Relaxed structures: Pt3In2

In Pt3In2, one In atom in 16 (site 2 of 3) was replaced by Ga, Cd or Pb. All runs used one cell of 40 atoms, in which the atoms and the lattice relaxed.

Pt3In2 (P63/mmc), relaxed in HISS:
{"group": "P6_3/mmc", "cell": {"a": 5.588, "c": 13.755}, "sites": [["In", "2b", 0, 0, 0.25], ["In", "2d", "1/3", "2/3", 0.75], ["In", "4f", "1/3", "2/3", 0.0815], ["Pt", "12k", 0.1657, 0.3313, 0.5906]]}

Pt3In2 (P63/mmc), relaxed in HSE06:
{"group": "P6_3/mmc", "cell": {"a": 5.607, "c": 13.8}, "sites": [["In", "2b", 0, 0, 0.25], ["In", "2d", "1/3", "2/3", 0.75], ["In", "4f", "1/3", "2/3", 0.0826], ["Pt", "12k", 0.1657, 0.3314, 0.5901]]}

Ga substituting for In (site 2 of 3) in Pt3In2 (P63/mmc), 1 in 16, relaxed in r2SCAN:
{"group": "P-6m2", "cell": {"a": 5.608, "c": 27.481}, "sites": [["Ga", "1a", 0, 0, 0], ["In", "1b", 0, 0, 0.5], ["In", "1e", "2/3", "1/3", 0], ["In", "1f", "2/3", "1/3", 0.5], ["In", "2g", 0, 0, 0.1645], ["In", "2g", 0, 0, 0.3328], ["In", "2h", "1/3", "2/3", 0.0811], ["In", "2h", "1/3", "2/3", 0.2481], ["In", "2h", "1/3", "2/3", 0.4153], ["In", "2i", "2/3", "1/3", 0.2481], ["Pt", "6n", 0.3297, 0.1648, 0.0762], ["Pt", "6n", 0.3354, 0.1677, 0.4198], ["Pt", "6n", 0.501, 0.0021, 0.3283], ["Pt", "6n", 0.5012, 0.0024, 0.1678]]}

Ga substituting for In (site 2 of 3) in Pt3In2 (P63/mmc), 1 in 16, relaxed in PBEsol:
{"group": "P-6m2", "cell": {"a": 5.579, "c": 27.251}, "sites": [["Ga", "1a", 0, 0, 0], ["In", "1b", 0, 0, 0.5], ["In", "1e", "2/3", "1/3", 0], ["In", "1f", "2/3", "1/3", 0.5], ["In", "2g", 0, 0, 0.1659], ["In", "2g", 0, 0, 0.3313], ["In", "2h", "1/3", "2/3", 0.0796], ["In", "2h", "1/3", "2/3", 0.2481], ["In", "2h", "1/3", "2/3", 0.4168], ["In", "2i", "2/3", "1/3", 0.2481], ["Pt", "6n", 0.3298, 0.1649, 0.0771], ["Pt", "6n", 0.335, 0.1675, 0.4189], ["Pt", "6n", 0.5008, 0.0016, 0.3292], ["Pt", "6n", 0.501, 0.0019, 0.167]]}

Ga substituting for In (site 2 of 3) in Pt3In2 (P63/mmc), 1 in 16, relaxed in HISS:
{"group": "P-6m2", "cell": {"a": 5.584, "c": 27.329}, "sites": [["Ga", "1a", 0, 0, 0], ["In", "1b", 0, 0, 0.5], ["In", "1e", "2/3", "1/3", 0], ["In", "1f", "2/3", "1/3", 0.5], ["In", "2g", 0, 0, 0.1642], ["In", "2g", 0, 0, 0.3331], ["In", "2h", "1/3", "2/3", 0.0814], ["In", "2h", "1/3", "2/3", 0.2481], ["In", "2h", "1/3", "2/3", 0.4151], ["In", "2i", "2/3", "1/3", 0.2482], ["Pt", "6n", 0.33, 0.165, 0.0763], ["Pt", "6n", 0.3354, 0.1677, 0.4197], ["Pt", "6n", 0.501, 0.0021, 0.3284], ["Pt", "6n", 0.5012, 0.0024, 0.1678]]}

Ga substituting for In (site 2 of 3) in Pt3In2 (P63/mmc), 1 in 16, relaxed in HSE06:
{"group": "P-6m2", "cell": {"a": 5.603, "c": 27.414}, "sites": [["Ga", "1a", 0, 0, 0], ["In", "1b", 0, 0, 0.5], ["In", "1e", "2/3", "1/3", 0], ["In", "1f", "2/3", "1/3", 0.5], ["In", "2g", 0, 0, 0.1648], ["In", "2g", 0, 0, 0.3326], ["In", "2h", "1/3", "2/3", 0.0809], ["In", "2h", "1/3", "2/3", 0.2481], ["In", "2h", "1/3", "2/3", 0.4157], ["In", "2i", "2/3", "1/3", 0.2482], ["Pt", "6n", 0.33, 0.165, 0.0766], ["Pt", "6n", 0.3353, 0.1677, 0.4195], ["Pt", "6n", 0.501, 0.002, 0.3287], ["Pt", "6n", 0.5011, 0.0023, 0.1676]]}

Cd substituting for In (site 2 of 3) in Pt3In2 (P63/mmc), 1 in 16, relaxed in r2SCAN:
{"group": "P-6m2", "cell": {"a": 5.606, "c": 27.729}, "sites": [["Cd", "1a", 0, 0, 0], ["In", "1b", 0, 0, 0.5], ["In", "1e", "2/3", "1/3", 0], ["In", "1f", "2/3", "1/3", 0.5], ["In", "2g", 0, 0, 0.1659], ["In", "2g", 0, 0, 0.3342], ["In", "2h", "1/3", "2/3", 0.0833], ["In", "2h", "1/3", "2/3", 0.2503], ["In", "2h", "1/3", "2/3", 0.4159], ["In", "2i", "2/3", "1/3", 0.2501], ["Pt", "6n", 0.3354, 0.1677, 0.4205], ["Pt", "6n", 0.336, 0.168, 0.0808], ["Pt", "6n", 0.5007, 0.0015, 0.1709], ["Pt", "6n", 0.5012, 0.0023, 0.3298]]}

Cd substituting for In (site 2 of 3) in Pt3In2 (P63/mmc), 1 in 16, relaxed in PBEsol:
{"group": "P-6m2", "cell": {"a": 5.576, "c": 27.491}, "sites": [["Cd", "1a", 0, 0, 0], ["In", "1b", 0, 0, 0.5], ["In", "1e", "2/3", "1/3", 0], ["In", "1f", "2/3", "1/3", 0.5], ["In", "2g", 0, 0, 0.1674], ["In", "2g", 0, 0, 0.3327], ["In", "2h", "1/3", "2/3", 0.0817], ["In", "2h", "1/3", "2/3", 0.2502], ["In", "2h", "1/3", "2/3", 0.4173], ["In", "2i", "2/3", "1/3", 0.25], ["Pt", "6n", 0.335, 0.1675, 0.4197], ["Pt", "6n", 0.3352, 0.1676, 0.0815], ["Pt", "6n", 0.5005, 0.0011, 0.1699], ["Pt", "6n", 0.5009, 0.0019, 0.3305]]}

Cd substituting for In (site 2 of 3) in Pt3In2 (P63/mmc), 1 in 16, relaxed in HISS:
{"group": "P-6m2", "cell": {"a": 5.582, "c": 27.586}, "sites": [["Cd", "1a", 0, 0, 0], ["In", "1b", 0, 0, 0.5], ["In", "1e", "2/3", "1/3", 0], ["In", "1f", "2/3", "1/3", 0.5], ["In", "2g", 0, 0, 0.1657], ["In", "2g", 0, 0, 0.3345], ["In", "2h", "1/3", "2/3", 0.0837], ["In", "2h", "1/3", "2/3", 0.2504], ["In", "2h", "1/3", "2/3", 0.4157], ["In", "2i", "2/3", "1/3", 0.2501], ["Pt", "6n", 0.3354, 0.1677, 0.4205], ["Pt", "6n", 0.3364, 0.1682, 0.0811], ["Pt", "6n", 0.5007, 0.0014, 0.171], ["Pt", "6n", 0.5012, 0.0023, 0.3299]]}

Cd substituting for In (site 2 of 3) in Pt3In2 (P63/mmc), 1 in 16, relaxed in HSE06:
{"group": "P-6m2", "cell": {"a": 5.602, "c": 27.665}, "sites": [["Cd", "1a", 0, 0, 0], ["In", "1b", 0, 0, 0.5], ["In", "1e", "2/3", "1/3", 0], ["In", "1f", "2/3", "1/3", 0.5], ["In", "2g", 0, 0, 0.1662], ["In", "2g", 0, 0, 0.334], ["In", "2h", "1/3", "2/3", 0.0831], ["In", "2h", "1/3", "2/3", 0.2503], ["In", "2h", "1/3", "2/3", 0.4162], ["In", "2i", "2/3", "1/3", 0.2501], ["Pt", "6n", 0.3354, 0.1677, 0.4203], ["Pt", "6n", 0.3362, 0.1681, 0.0812], ["Pt", "6n", 0.5007, 0.0014, 0.1707], ["Pt", "6n", 0.5011, 0.0023, 0.3301]]}

Pb substituting for In (site 2 of 3) in Pt3In2 (P63/mmc), 1 in 16, relaxed in r2SCAN:
{"group": "P-6m2", "cell": {"a": 5.617, "c": 27.751}, "sites": [["In", "1b", 0, 0, 0.5], ["In", "1e", "2/3", "1/3", 0], ["In", "1f", "2/3", "1/3", 0.5], ["In", "2g", 0, 0, 0.1671], ["In", "2g", 0, 0, 0.3346], ["In", "2h", "1/3", "2/3", 0.0869], ["In", "2h", "1/3", "2/3", 0.2509], ["In", "2h", "1/3", "2/3", 0.4165], ["In", "2i", "2/3", "1/3", 0.2512], ["Pb", "1a", 0, 0, 0], ["Pt", "6n", 0.3353, 0.1676, 0.4206], ["Pt", "6n", 0.3373, 0.1687, 0.0806], ["Pt", "6n", 0.5008, 0.0016, 0.3303], ["Pt", "6n", 0.5014, 0.0027, 0.1715]]}

Pb substituting for In (site 2 of 3) in Pt3In2 (P63/mmc), 1 in 16, relaxed in PBEsol:
{"group": "P-6m2", "cell": {"a": 5.588, "c": 27.526}, "sites": [["In", "1b", 0, 0, 0.5], ["In", "1e", "2/3", "1/3", 0], ["In", "1f", "2/3", "1/3", 0.5], ["In", "2g", 0, 0, 0.1685], ["In", "2g", 0, 0, 0.3332], ["In", "2h", "1/3", "2/3", 0.0855], ["In", "2h", "1/3", "2/3", 0.251], ["In", "2h", "1/3", "2/3", 0.418], ["In", "2i", "2/3", "1/3", 0.2513], ["Pb", "1a", 0, 0, 0], ["Pt", "6n", 0.3349, 0.1674, 0.4198], ["Pt", "6n", 0.3368, 0.1684, 0.0814], ["Pt", "6n", 0.5006, 0.0012, 0.3311], ["Pt", "6n", 0.5011, 0.0023, 0.1707]]}

Pb substituting for In (site 2 of 3) in Pt3In2 (P63/mmc), 1 in 16, relaxed in HISS:
{"group": "P-6m2", "cell": {"a": 5.594, "c": 27.582}, "sites": [["In", "1b", 0, 0, 0.5], ["In", "1e", "2/3", "1/3", 0], ["In", "1f", "2/3", "1/3", 0.5], ["In", "2g", 0, 0, 0.1667], ["In", "2g", 0, 0, 0.3349], ["In", "2h", "1/3", "2/3", 0.087], ["In", "2h", "1/3", "2/3", 0.2508], ["In", "2h", "1/3", "2/3", 0.4161], ["In", "2i", "2/3", "1/3", 0.2512], ["Pb", "1a", 0, 0, 0], ["Pt", "6n", 0.3352, 0.1676, 0.4205], ["Pt", "6n", 0.3368, 0.1684, 0.0803], ["Pt", "6n", 0.5008, 0.0016, 0.3302], ["Pt", "6n", 0.5014, 0.0027, 0.1713]]}

Pb substituting for In (site 2 of 3) in Pt3In2 (P63/mmc), 1 in 16, relaxed in HSE06:
{"group": "P-6m2", "cell": {"a": 5.614, "c": 27.663}, "sites": [["In", "1b", 0, 0, 0.5], ["In", "1e", "2/3", "1/3", 0], ["In", "1f", "2/3", "1/3", 0.5], ["In", "2g", 0, 0, 0.1673], ["In", "2g", 0, 0, 0.3343], ["In", "2h", "1/3", "2/3", 0.0864], ["In", "2h", "1/3", "2/3", 0.2508], ["In", "2h", "1/3", "2/3", 0.4167], ["In", "2i", "2/3", "1/3", 0.2511], ["Pb", "1a", 0, 0, 0], ["Pt", "6n", 0.3352, 0.1676, 0.4203], ["Pt", "6n", 0.3368, 0.1684, 0.0806], ["Pt", "6n", 0.5008, 0.0015, 0.3304], ["Pt", "6n", 0.5014, 0.0027, 0.171]]}
